Ca2Nb3Co8Ni6 (R-3m)

The starting structure is that of Pr2Cr3Co14 (R-3m), with the Co on one of its sites replaced by Ni, Pr replaced by Ca, and Cr replaced by Nb.

VASP relaxed the atoms and the lattice in PBE, with PBE PAW potentials (Ca_pv, Co, Ni_pv, Nb_pv), a 520 eV cutoff, Gaussian smearing of 0.1 eV and 4×4×4 k-points along the computed cell's own vectors. The spins are collinear and spin–orbit coupling is left out, so no moment has an orbital part. An atom's moment is the part within a sphere round it, so the atoms' moments needn't add up to the cell's. In a test, such moments on V to Ni lay typically 0.2 to 0.4 μB from measured ordered moments. In a test, a search of spin orders like the one below ended with antiparallel spins for three in four known antiferromagnets, and with parallel ones for seven in eight ferromagnets.

Computing times, on virtual CPUs of a shared server
Method | k-points | Work | Runs | Total CPU time
PBE (VASP) | 4×4×4 | 1 cell of 19 atoms, relaxed | 4 | 6.2 h
A total includes any relaxation, mostly from another method's geometry, and further runs for band edges, spin states, other properties or references, whose cells and meshes can differ.

The PBE formation energy is against the pure elements, each relaxed by the same method, and has no fitted corrections. In a test on known compounds, such values lay typically 0.05 eV per atom from measured enthalpies, and over 0.18 in one case of ten.

The crystal is trigonal (R-3m). Its 19-atom cell in extended XYZ format, in Å:
19
Lattice="4.3208 2.4946 4.1727 -4.3208 2.4946 4.1727 0 -4.9892 4.1727" pbc="T T T"
Ca 0 0 8.078
Ca 0 0 4.44
Co -1.887 2.495 4.173
Co 3.104 0.387 4.173
Co -1.217 -2.882 4.173
Co 1.217 -2.882 4.173
Co -3.104 0.387 4.173
Co 1.887 2.495 4.173
Co 0 0 11.357
Co 0 0 1.161
Ni 0 -2.522 6.474
Ni -2.184 1.261 6.474
Ni 2.184 1.261 6.474
Ni 0 2.522 6.044
Ni 2.184 -1.261 6.044
Ni -2.184 -1.261 6.044
Nb 0 -2.495 2.086
Nb -2.16 1.247 2.086
Nb 2.16 1.247 2.086

Spin moments in μB, in the same order of atoms:
PBE: −0.05 −0.05 1.09 1.09 1.09 1.09 1.09 1.09 1.26 1.26 0.18 0.18 0.18 0.18 0.18 0.18 −0.29 −0.29 −0.29

Net spin moment of the 19-atom cell: PBE gives 8.83 μB
Formation energy: PBE gives 0.028 eV/atom
Volume: PBE gives 14.20 Å³ per atom

In PBE the state given has parallel spins, and no gap or one of under 0.1 eV. Its spins started with sizes of 2.5 μB on Co and 1.5 μB on Ni. The crystal was first relaxed from a start with parallel spins, and two other patterns of signs were then tried at that geometry. The first state is the one given. The nearest other had antiparallel spins that cancel, and lay 68 meV per atom of Co above it. An order that wasn't tried may lie lower. The relaxation kept the symmetry of the atoms and their starting spins. Any distortions of under 0.02 Å were then averaged out.

As the formation energy is positive, the crystal is unstable against its elements in this method.